Relaxed structures: Cd2HgSe2Te

Superlattices of Cd2HgSe2Te and Cd2MgSe2Te were built with (010) interfaces. Each has n planes of Hg and then n of Mg, and n was varied. Indices refer to the conventional cell of the ordered crystal (Imm2). On the tetragonal axes of the simpler crystal in which Se and Te aren't told apart, (010) is of the type {100}. Each stands free: its atoms and lattice relaxed, so the two kinds of layer share one in-plane lattice. The two pure crystals are given unstrained, in the same structure.

Cd2HgSe2Te (Imm2), relaxed in PBEsol (our DFT code):
{"group": "Imm2", "cell": {"a": 4.419, "b": 4.42, "c": 18.576}, "sites": [["Cd", "2b", 0, 0.5, 0.0086], ["Cd", "2b", 0, 0.5, 0.6663], ["Hg", "2b", 0, 0.5, 0.3258], ["Se", "2a", 0, 0, 0.0875], ["Se", "2a", 0, 0, 0.7446], ["Te", "2a", 0, 0, 0.4172]]}

Cd2HgSe2Te (Imm2), relaxed in PBEsol+D3 (SIESTA):
{"group": "Imm2", "cell": {"a": 4.375, "b": 4.394, "c": 18.059}, "sites": [["Cd", "2a", 0, 0, 0.0098], ["Cd", "2a", 0, 0, 0.6661], ["Hg", "2a", 0, 0, 0.3251], ["Se", "2b", 0, 0.5, 0.0877], ["Se", "2b", 0, 0.5, 0.7443], ["Te", "2b", 0, 0.5, 0.4169]]}

Cd4MgHgSe4Te2 (Pmm2), 1 + 1 superlattice, relaxed in PBEsol (our DFT code):
{"group": "Pmm2", "cell": {"a": 4.404, "b": 4.405, "c": 18.489}, "sites": [["Cd", "1a", 0, 0, 0.0101], ["Cd", "1a", 0, 0, 0.6647], ["Cd", "1d", 0.5, 0.5, 0.1695], ["Cd", "1d", 0.5, 0.5, 0.5055], ["Hg", "1d", 0.5, 0.5, 0.8257], ["Mg", "1a", 0, 0, 0.3236], ["Se", "1b", 0, 0.5, 0.2494], ["Se", "1b", 0, 0.5, 0.5855], ["Se", "1c", 0.5, 0, 0.0901], ["Se", "1c", 0.5, 0, 0.7441], ["Te", "1b", 0, 0.5, 0.9183], ["Te", "1c", 0.5, 0, 0.4135]]}

Cd4MgHgSe4Te2 (Pmm2), 1 + 1 superlattice, relaxed in r2SCAN (our DFT code):
{"group": "Pmm2", "cell": {"a": 4.438, "b": 4.442, "c": 18.637}, "sites": [["Cd", "1a", 0, 0, 0.3356], ["Cd", "1a", 0, 0, 0.9894], ["Cd", "1d", 0.5, 0.5, 0.4951], ["Cd", "1d", 0.5, 0.5, 0.8297], ["Hg", "1d", 0.5, 0.5, 0.1743], ["Mg", "1a", 0, 0, 0.6764], ["Se", "1b", 0, 0.5, 0.2563], ["Se", "1b", 0, 0.5, 0.9093], ["Se", "1c", 0.5, 0, 0.415], ["Se", "1c", 0.5, 0, 0.7496], ["Te", "1b", 0, 0.5, 0.5876], ["Te", "1c", 0.5, 0, 0.0816]]}

Cd4MgHgSe4Te2 (Pmm2), 1 + 1 superlattice, relaxed in PBEsol+D3 (SIESTA):
{"group": "Pmm2", "cell": {"a": 4.37, "b": 4.37, "c": 18.063}, "sites": [["Cd", "1a", 0, 0, 0.0105], ["Cd", "1a", 0, 0, 0.6649], ["Cd", "1d", 0.5, 0.5, 0.1687], ["Cd", "1d", 0.5, 0.5, 0.5068], ["Hg", "1d", 0.5, 0.5, 0.8249], ["Mg", "1a", 0, 0, 0.3235], ["Se", "1b", 0, 0.5, 0.2488], ["Se", "1b", 0, 0.5, 0.5863], ["Se", "1c", 0.5, 0, 0.0897], ["Se", "1c", 0.5, 0, 0.7442], ["Te", "1b", 0, 0.5, 0.9176], ["Te", "1c", 0.5, 0, 0.4142]]}

Cd4MgHgSe4Te2 (Pmn21), 2 + 2 superlattice, relaxed in PBEsol (our DFT code):
{"group": "Pmn2_1", "cell": {"a": 4.41, "b": 8.776, "c": 18.528}, "sites": [["Cd", "2a", 0, 0.3742, 0.9919], ["Cd", "2a", 0, 0.3758, 0.3338], ["Cd", "2a", 0, 0.8741, 0.3324], ["Cd", "2a", 0, 0.876, 0.9928], ["Hg", "2a", 0, 0.3762, 0.6706], ["Mg", "2a", 0, 0.8745, 0.68], ["Se", "2a", 0, 0.1245, 0.9113], ["Se", "2a", 0, 0.1259, 0.2528], ["Se", "2a", 0, 0.624, 0.2535], ["Se", "2a", 0, 0.6257, 0.9131], ["Te", "2a", 0, 0.117, 0.5843], ["Te", "2a", 0, 0.6337, 0.5834]]}

Cd4MgHgSe4Te2 (Pmn21), 2 + 2 superlattice, relaxed in r2SCAN (our DFT code):
{"group": "Pmn2_1", "cell": {"a": 4.44, "b": 8.859, "c": 18.672}, "sites": [["Cd", "2a", 0, 0.3741, 0.9916], ["Cd", "2a", 0, 0.375, 0.3336], ["Cd", "2a", 0, 0.875, 0.332], ["Cd", "2a", 0, 0.8761, 0.9931], ["Hg", "2a", 0, 0.3764, 0.6706], ["Mg", "2a", 0, 0.8742, 0.6798], ["Se", "2a", 0, 0.1239, 0.9112], ["Se", "2a", 0, 0.1261, 0.2517], ["Se", "2a", 0, 0.6239, 0.2542], ["Se", "2a", 0, 0.6262, 0.9132], ["Te", "2a", 0, 0.1165, 0.5851], ["Te", "2a", 0, 0.6341, 0.5838]]}

Cd4MgHgSe4Te2 (Pmn21), 2 + 2 superlattice, relaxed in PBEsol+D3 (SIESTA):
{"group": "Pmn2_1", "cell": {"a": 4.375, "b": 8.677, "c": 18.162}, "sites": [["Cd", "2a", 0, 0.3722, 0.9899], ["Cd", "2a", 0, 0.3735, 0.3359], ["Cd", "2a", 0, 0.8752, 0.3314], ["Cd", "2a", 0, 0.8798, 0.9936], ["Hg", "2a", 0, 0.3787, 0.6738], ["Mg", "2a", 0, 0.8724, 0.6783], ["Se", "2a", 0, 0.1235, 0.9096], ["Se", "2a", 0, 0.1272, 0.252], ["Se", "2a", 0, 0.6216, 0.2545], ["Se", "2a", 0, 0.628, 0.9139], ["Te", "2a", 0, 0.1202, 0.5854], ["Te", "2a", 0, 0.631, 0.5818]]}

Cd2MgSe2Te (Imm2), relaxed in HSE06 (our DFT code):
{"group": "Imm2", "cell": {"a": 4.419, "b": 4.421, "c": 18.6}, "sites": [["Cd", "2b", 0, 0.5, 0.0066], ["Cd", "2b", 0, 0.5, 0.6683], ["Mg", "2b", 0, 0.5, 0.3238], ["Se", "2a", 0, 0, 0.088], ["Se", "2a", 0, 0, 0.7498], ["Te", "2a", 0, 0, 0.4136]]}

Cd2MgSe2Te (Imm2), relaxed in PBEsol (our DFT code):
{"group": "Imm2", "cell": {"a": 4.384, "b": 4.393, "c": 18.412}, "sites": [["Cd", "2a", 0, 0, 0.3322], ["Cd", "2a", 0, 0, 0.993], ["Mg", "2a", 0, 0, 0.6765], ["Se", "2b", 0, 0.5, 0.4119], ["Se", "2b", 0, 0.5, 0.7511], ["Te", "2b", 0, 0.5, 0.0854]]}

Cd2MgSe2Te (Imm2), relaxed in r2SCAN (our DFT code):
{"group": "Imm2", "cell": {"a": 4.417, "b": 4.421, "c": 18.546}, "sites": [["Cd", "2b", 0, 0.5, 0.0068], ["Cd", "2b", 0, 0.5, 0.6683], ["Mg", "2b", 0, 0.5, 0.3235], ["Se", "2a", 0, 0, 0.0881], ["Se", "2a", 0, 0, 0.7497], ["Te", "2a", 0, 0, 0.4136]]}

Cd2MgSe2Te (Imm2), relaxed in PBEsol+D3 (SIESTA):
{"group": "Imm2", "cell": {"a": 4.347, "b": 4.369, "c": 18.045}, "sites": [["Cd", "2a", 0, 0, 0.3326], ["Cd", "2a", 0, 0, 0.9925], ["Mg", "2a", 0, 0, 0.6767], ["Se", "2b", 0, 0.5, 0.4117], ["Se", "2b", 0, 0.5, 0.7515], ["Te", "2b", 0, 0.5, 0.085]]}
